Relaxed structures: AgIn

In AgIn, one Ag atom in 18 was replaced by Li, Au or Pb. All runs used one cell of 36 atoms, in which the atoms and the lattice relaxed.

AgIn (P6/mmm), relaxed in HSE06:
{"group": "P6/mmm", "cell": {"a": 5.796, "c": 4.795}, "sites": [["Ag", "3f", 0, 0.5, 0], ["In", "1a", 0, 0, 0], ["In", "2d", "1/3", "2/3", 0.5]]}

Li substituting for Ag in AgIn (P6/mmm), 1 in 18, relaxed in r2SCAN:
{"group": "Cmmm", "cell": {"a": 9.954, "b": 17.253, "c": 9.544}, "sites": [["Ag", "2c", 0, 0.5, 0.5], ["Ag", "4e", 0.25, 0.25, 0], ["Ag", "4f", 0.25, 0.25, 0.5], ["Ag", "4i", 0, 0.1652, 0], ["Ag", "4j", 0, 0.1671, 0.5], ["Ag", "8p", 0.2441, 0.4175, 0], ["Ag", "8q", 0.2494, 0.083, 0.5], ["In", "2a", 0, 0, 0], ["In", "2d", 0, 0, 0.5], ["In", "4i", 0, 0.3331, 0], ["In", "4j", 0, 0.3334, 0.5], ["In", "8o", 0.1626, 0.5, 0.2487], ["In", "16r", 0.1671, 0.1664, 0.2495], ["Li", "2b", 0, 0.5, 0]]}

Li substituting for Ag in AgIn (P6/mmm), 1 in 18, relaxed in PBEsol:
{"group": "Cmmm", "cell": {"a": 9.871, "b": 17.085, "c": 9.446}, "sites": [["Ag", "2c", 0, 0.5, 0.5], ["Ag", "4e", 0.25, 0.25, 0], ["Ag", "4f", 0.25, 0.25, 0.5], ["Ag", "4i", 0, 0.1654, 0], ["Ag", "4j", 0, 0.1671, 0.5], ["Ag", "8p", 0.2446, 0.4175, 0], ["Ag", "8q", 0.2494, 0.083, 0.5], ["In", "2a", 0, 0, 0], ["In", "2d", 0, 0, 0.5], ["In", "4i", 0, 0.3335, 0], ["In", "4j", 0, 0.3334, 0.5], ["In", "8o", 0.1624, 0.5, 0.2486], ["In", "16r", 0.167, 0.1663, 0.2495], ["Li", "2b", 0, 0.5, 0]]}

Li substituting for Ag in AgIn (P6/mmm), 1 in 18, relaxed in HSE06:
{"group": "Cmmm", "cell": {"a": 10.009, "b": 17.352, "c": 9.588}, "sites": [["Ag", "2c", 0, 0.5, 0.5], ["Ag", "4e", 0.25, 0.25, 0], ["Ag", "4f", 0.25, 0.25, 0.5], ["Ag", "4i", 0, 0.1651, 0], ["Ag", "4j", 0, 0.1671, 0.5], ["Ag", "8p", 0.2441, 0.4175, 0], ["Ag", "8q", 0.2494, 0.083, 0.5], ["In", "2a", 0, 0, 0], ["In", "2d", 0, 0, 0.5], ["In", "4i", 0, 0.3332, 0], ["In", "4j", 0, 0.3335, 0.5], ["In", "8o", 0.1625, 0.5, 0.2486], ["In", "16r", 0.1672, 0.1664, 0.2495], ["Li", "2b", 0, 0.5, 0]]}

Au substituting for Ag in AgIn (P6/mmm), 1 in 18, relaxed in r2SCAN:
{"group": "Cmmm", "cell": {"a": 10.001, "b": 17.275, "c": 9.537}, "sites": [["Ag", "2c", 0, 0.5, 0.5], ["Ag", "4e", 0.25, 0.25, 0], ["Ag", "4f", 0.25, 0.25, 0.5], ["Ag", "4i", 0, 0.1684, 0], ["Ag", "4j", 0, 0.1661, 0.5], ["Ag", "8p", 0.2467, 0.0835, 0], ["Ag", "8q", 0.2492, 0.4166, 0.5], ["Au", "2b", 0, 0.5, 0], ["In", "2a", 0, 0, 0], ["In", "2d", 0, 0, 0.5], ["In", "4i", 0, 0.3351, 0], ["In", "4j", 0, 0.333, 0.5], ["In", "8o", 0.1665, 0.5, 0.249], ["In", "16r", 0.1663, 0.1667, 0.2503]]}

Au substituting for Ag in AgIn (P6/mmm), 1 in 18, relaxed in PBEsol:
{"group": "Cmmm", "cell": {"a": 9.906, "b": 17.126, "c": 9.443}, "sites": [["Ag", "2c", 0, 0.5, 0.5], ["Ag", "4e", 0.25, 0.25, 0], ["Ag", "4f", 0.25, 0.25, 0.5], ["Ag", "4i", 0, 0.1679, 0], ["Ag", "4j", 0, 0.1662, 0.5], ["Ag", "8p", 0.2474, 0.0835, 0], ["Ag", "8q", 0.2493, 0.4166, 0.5], ["Au", "2b", 0, 0.5, 0], ["In", "2a", 0, 0, 0], ["In", "2d", 0, 0, 0.5], ["In", "4i", 0, 0.3344, 0], ["In", "4j", 0, 0.3331, 0.5], ["In", "8o", 0.1669, 0.5, 0.2495], ["In", "16r", 0.1664, 0.1667, 0.2503]]}

Au substituting for Ag in AgIn (P6/mmm), 1 in 18, relaxed in HSE06:
{"group": "Cmmm", "cell": {"a": 10.053, "b": 17.368, "c": 9.582}, "sites": [["Ag", "2c", 0, 0.5, 0.5], ["Ag", "4e", 0.25, 0.25, 0], ["Ag", "4f", 0.25, 0.25, 0.5], ["Ag", "4i", 0, 0.1684, 0], ["Ag", "4j", 0, 0.1661, 0.5], ["Ag", "8p", 0.2471, 0.0835, 0], ["Ag", "8q", 0.2491, 0.4167, 0.5], ["Au", "2b", 0, 0.5, 0], ["In", "2a", 0, 0, 0], ["In", "2d", 0, 0, 0.5], ["In", "4i", 0, 0.3352, 0], ["In", "4j", 0, 0.333, 0.5], ["In", "8o", 0.1659, 0.5, 0.2489], ["In", "16r", 0.1664, 0.1666, 0.2503]]}

Pb substituting for Ag in AgIn (P6/mmm), 1 in 18, relaxed in r2SCAN:
{"group": "Cmmm", "cell": {"a": 10.05, "b": 17.421, "c": 9.645}, "sites": [["Ag", "2c", 0, 0.5, 0.5], ["Ag", "4e", 0.25, 0.25, 0], ["Ag", "4f", 0.25, 0.25, 0.5], ["Ag", "4i", 0, 0.1656, 0], ["Ag", "4j", 0, 0.1675, 0.5], ["Ag", "8p", 0.2425, 0.0853, 0], ["Ag", "8q", 0.2493, 0.0851, 0.5], ["In", "2a", 0, 0, 0], ["In", "2d", 0, 0, 0.5], ["In", "4i", 0, 0.326, 0], ["In", "4j", 0, 0.3341, 0.5], ["In", "8o", 0.1909, 0.5, 0.2571], ["In", "16r", 0.1644, 0.1693, 0.2513], ["Pb", "2b", 0, 0.5, 0]]}

Pb substituting for Ag in AgIn (P6/mmm), 1 in 18, relaxed in PBEsol:
{"group": "Cmmm", "cell": {"a": 9.953, "b": 17.28, "c": 9.54}, "sites": [["Ag", "2c", 0, 0.5, 0.5], ["Ag", "4e", 0.25, 0.25, 0], ["Ag", "4f", 0.25, 0.25, 0.5], ["Ag", "4i", 0, 0.1652, 0], ["Ag", "4j", 0, 0.1673, 0.5], ["Ag", "8p", 0.2435, 0.0853, 0], ["Ag", "8q", 0.2494, 0.0852, 0.5], ["In", "2a", 0, 0, 0], ["In", "2d", 0, 0, 0.5], ["In", "4i", 0, 0.3258, 0], ["In", "4j", 0, 0.3339, 0.5], ["In", "8o", 0.1904, 0.5, 0.2572], ["In", "16r", 0.1646, 0.1691, 0.2512], ["Pb", "2b", 0, 0.5, 0]]}

Pb substituting for Ag in AgIn (P6/mmm), 1 in 18, relaxed in HSE06:
{"group": "Cmmm", "cell": {"a": 10.104, "b": 17.513, "c": 9.689}, "sites": [["Ag", "2c", 0, 0.5, 0.5], ["Ag", "4e", 0.25, 0.25, 0], ["Ag", "4f", 0.25, 0.25, 0.5], ["Ag", "4i", 0, 0.1657, 0], ["Ag", "4j", 0, 0.1673, 0.5], ["Ag", "8p", 0.2429, 0.0852, 0], ["Ag", "8q", 0.2496, 0.085, 0.5], ["In", "2a", 0, 0, 0], ["In", "2d", 0, 0, 0.5], ["In", "4i", 0, 0.3263, 0], ["In", "4j", 0, 0.3339, 0.5], ["In", "8o", 0.1909, 0.5, 0.2568], ["In", "16r", 0.1644, 0.1692, 0.2513], ["Pb", "2b", 0, 0.5, 0]]}
